Relaxed structures: TaBSe

Sheets with different numbers of (0001) layers were taken from layered TaBSe, stacked as in the bulk. Indices refer to the conventional cell of the ordered crystal (R-3m). Each sheet stands free in vacuum, and its atoms and in-plane lattice relaxed.

A sheet of TaBSe (R-3m), 1 layer, relaxed in r2SCAN+D3(BJ):
6
Lattice="3.2411 0 0 -1.6205 2.8069 0 0 0 19.7558" pbc="T T F"
Se 1.621 0.936 6.56
Ta 0 0 8.334
B 1.621 0.936 9.891
B 0 1.871 9.865
Ta 0 0 11.421
Se 0 1.871 13.196

A sheet of TaBSe (R-3m), 1 layer, relaxed in rVV10:
6
Lattice="3.2686 0 0 -1.6343 2.8307 0 0 0 19.7558" pbc="T T F"
Se 1.634 0.944 6.499
Ta 0 0 8.319
B 1.634 0.944 9.889
B 0 1.887 9.867
Ta 0 0 11.437
Se 0 1.887 13.256

A sheet of TaBSe (R-3m), 2 layers, relaxed in r2SCAN+D3(BJ):
12
Lattice="3.24 0 0 -1.62 2.8059 0 0 0 29.7292" pbc="T T F"
Se 1.62 0.935 6.624
Ta 0 0 8.399
B 0 1.871 9.93
B 1.62 0.935 9.956
Ta 0 0 11.485
Se 0 1.871 13.259
Se 0 0 16.47
Ta 0 1.871 18.244
B 0 0 19.799
B 1.62 0.935 19.773
Ta 0 1.871 21.33
Se 1.62 0.935 23.105

A sheet of TaBSe (R-3m), 2 layers, relaxed in rVV10:
12
Lattice="3.2689 0 0 -1.6345 2.831 0 0 0 29.7292" pbc="T T F"
Se 1.634 0.944 6.496
Ta 0 0 8.316
B 1.634 0.944 9.887
B 0 1.887 9.864
Ta 0 0 11.433
Se 0 1.887 13.255
Se 0 0 16.475
Ta 0 1.887 18.296
B 1.634 0.944 19.842
B 0 0 19.865
Ta 0 1.887 21.413
Se 1.634 0.944 23.233
